Relaxed structures: ZrSi

Biaxial strain was applied to ZrSi in the (010) plane. Positive strain is tensile. The atoms and the rest of the lattice relaxed, so that the only stress is the imposed one.

ZrSi (Cmcm), -0.75% biaxial strain in the (010) plane, relaxed in PBE (Quantum ESPRESSO):
{"group": "Cmcm", "cell": {"a": 3.747, "b": 9.989, "c": 3.737}, "sites": [["Si", "4c", 0, 0.0787, 0.25], ["Zr", "4c", 0, 0.3544, 0.25]]}

ZrSi (Cmcm), -1.5% biaxial strain in the (010) plane, relaxed in PBE (Quantum ESPRESSO):
{"group": "Cmcm", "cell": {"a": 3.718, "b": 10.02, "c": 3.709}, "sites": [["Si", "4c", 0, 0.0784, 0.25], ["Zr", "4c", 0, 0.3538, 0.25]]}

ZrSi (Cmcm), -2.25% biaxial strain in the (010) plane, relaxed in PBE (Quantum ESPRESSO):
{"group": "Cmcm", "cell": {"a": 3.69, "b": 10.052, "c": 3.681}, "sites": [["Si", "4c", 0, 0.0782, 0.25], ["Zr", "4c", 0, 0.3533, 0.25]]}

ZrSi (Cmcm), -2.25% biaxial strain in the (010) plane, other dimensions held, relaxed in PBE (Quantum ESPRESSO):
{"group": "Cmcm", "cell": {"a": 3.69, "b": 9.959, "c": 3.681}, "sites": [["Si", "4c", 0, 0.0783, 0.25], ["Zr", "4c", 0, 0.3535, 0.25]]}
